Relaxed structures: BaMg2

The outermost plane of Mg on both faces of a (10-10) film of BaMg2 was replaced by Na, Cd or In. The film has 24 atoms in its cell. They relaxed, at the in-plane lattice that an earlier step gave it.

A (10-10) film of BaMg2, about 11 Å thick, relaxed in PBEsol (VASP):
24
Lattice="6.553 0 0 0 10.4416 0 0 0 22.4584" pbc="T T F"
Ba 0 0.492 6.48
Ba 0 4.729 6.48
Mg 3.276 2.61 6.687
Mg 1.676 7.831 7.676
Mg 4.877 7.831 7.676
Mg 3.276 5.24 8.408
Mg 3.276 10.422 8.408
Mg 1.607 2.61 9.254
Mg 4.946 2.61 9.254
Ba 0 5.813 10.353
Mg 3.276 7.831 10.361
Ba 0 9.849 10.353
Ba 3.276 0.592 12.105
Mg 0 2.61 12.098
Ba 3.276 4.628 12.105
Mg 1.669 7.831 13.205
Mg 4.884 7.831 13.205
Mg 0 0.02 14.051
Mg 0 5.201 14.051
Mg 1.601 2.61 14.783
Mg 4.952 2.61 14.783
Mg 0 7.831 15.771
Ba 3.276 5.713 15.978
Ba 3.276 9.95 15.978

A (10-10) film of BaMg2, about 11 Å thick, with Na for the outermost Mg, relaxed in PBEsol (VASP):
24
Lattice="6.553 0 0 0 10.4416 0 0 0 22.4934" pbc="T T F"
Na 3.276 2.61 6.234
Ba 0 0.35 6.518
Ba 0 4.871 6.518
Mg 1.693 7.831 7.739
Mg 4.86 7.831 7.739
Mg 3.276 5.233 8.443
Mg 3.276 10.43 8.443
Mg 1.623 2.61 9.194
Mg 4.93 2.61 9.194
Ba 0 5.812 10.374
Mg 3.276 7.831 10.41
Ba 0 9.851 10.374
Ba 3.276 0.591 12.119
Mg 0 2.61 12.083
Ba 3.276 4.63 12.119
Mg 1.654 7.831 13.299
Mg 4.899 7.831 13.299
Mg 0 0.012 14.05
Mg 0 5.209 14.05
Mg 1.583 2.61 14.754
Mg 4.969 2.61 14.754
Ba 3.276 5.571 15.975
Ba 3.276 10.092 15.975
Na 0 7.831 16.259

A (10-10) film of BaMg2, about 11 Å thick, with Cd for the outermost Mg, relaxed in PBEsol (VASP):
24
Lattice="6.553 0 0 0 10.4416 0 0 0 22.4934" pbc="T T F"
Ba 0 0.544 6.524
Ba 0 4.676 6.524
Cd 3.276 2.61 6.876
Mg 1.664 7.831 7.678
Mg 4.889 7.831 7.678
Mg 3.276 5.235 8.408
Mg 3.276 10.427 8.408
Mg 1.599 2.61 9.298
Mg 4.954 2.61 9.298
Ba 0 5.813 10.376
Mg 3.276 7.831 10.356
Ba 0 9.849 10.376
Ba 3.276 0.593 12.118
Mg 0 2.61 12.137
Ba 3.276 4.628 12.118
Mg 1.677 7.831 13.195
Mg 4.876 7.831 13.195
Mg 0 0.014 14.086
Mg 0 5.207 14.086
Mg 1.612 2.61 14.815
Mg 4.941 2.61 14.815
Cd 0 7.831 15.618
Ba 3.276 5.765 15.969
Ba 3.276 9.897 15.969

A (10-10) film of BaMg2, about 11 Å thick, with Cd for the outermost Mg, relaxed in vdW-DF-C09 (SIESTA):
24
Lattice="6.553 0 0 0 10.4416 0 0 0 22.4934" pbc="T T F"
Ba 0 0.591 6.595
Ba 0 4.63 6.595
Cd 3.276 2.61 6.825
Mg 1.66 7.831 7.661
Mg 4.893 7.831 7.661
Mg 3.276 5.244 8.409
Mg 3.276 10.419 8.409
Mg 1.614 2.61 9.31
Mg 4.939 2.61 9.31
Ba 0 5.816 10.365
Mg 3.276 7.831 10.363
Ba 0 9.846 10.365
Ba 3.276 0.595 12.128
Mg 0 2.61 12.131
Ba 3.276 4.626 12.128
Mg 1.663 7.831 13.184
Mg 4.89 7.831 13.184
Mg 0 0.023 14.084
Mg 0 5.198 14.084
Mg 1.616 2.61 14.833
Mg 4.937 2.61 14.833
Cd 0 7.831 15.669
Ba 3.276 5.812 15.898
Ba 3.276 9.851 15.898

A (10-10) film of BaMg2, about 11 Å thick, with In for the outermost Mg, relaxed in PBEsol (VASP):
24
Lattice="6.553 0 0 0 10.4416 0 0 0 22.4934" pbc="T T F"
Ba 0 0.585 6.479
Ba 0 4.636 6.479
In 3.276 2.61 6.722
Mg 1.675 7.831 7.676
Mg 4.878 7.831 7.676
Mg 3.276 5.233 8.372
Mg 3.276 10.429 8.372
Mg 1.632 2.61 9.285
Mg 4.921 2.61 9.285
Ba 0 5.81 10.332
Ba 0 9.853 10.332
Mg 3.276 7.831 10.371
Mg 0 2.61 12.122
Ba 3.276 0.589 12.162
Ba 3.276 4.632 12.162
Mg 1.644 7.831 13.209
Mg 4.909 7.831 13.209
Mg 0 0.012 14.122
Mg 0 5.209 14.122
Mg 1.602 2.61 14.817
Mg 4.951 2.61 14.817
In 0 7.831 15.771
Ba 3.276 5.806 16.015
Ba 3.276 9.857 16.015

A (10-10) film of BaMg2, about 11 Å thick, with In for the outermost Mg, relaxed in vdW-DF-C09 (SIESTA):
24
Lattice="6.553 0 0 0 10.4416 0 0 0 22.4934" pbc="T T F"
Ba 0 0.614 6.537
Ba 0 4.607 6.537
In 3.276 2.61 6.614
Mg 1.683 7.831 7.662
Mg 4.87 7.831 7.662
Mg 3.276 5.231 8.377
Mg 3.276 10.431 8.377
Mg 1.648 2.61 9.29
Mg 4.905 2.61 9.29
Ba 0 5.809 10.325
Ba 0 9.854 10.325
Mg 3.276 7.831 10.377
Mg 0 2.61 12.116
Ba 3.276 0.588 12.169
Ba 3.276 4.633 12.169
Mg 1.629 7.831 13.203
Mg 4.924 7.831 13.203
Mg 0 0.011 14.117
Mg 0 5.21 14.117
Mg 1.593 2.61 14.831
Mg 4.96 2.61 14.831
In 0 7.831 15.88
Ba 3.276 5.835 15.956
Ba 3.276 9.828 15.956
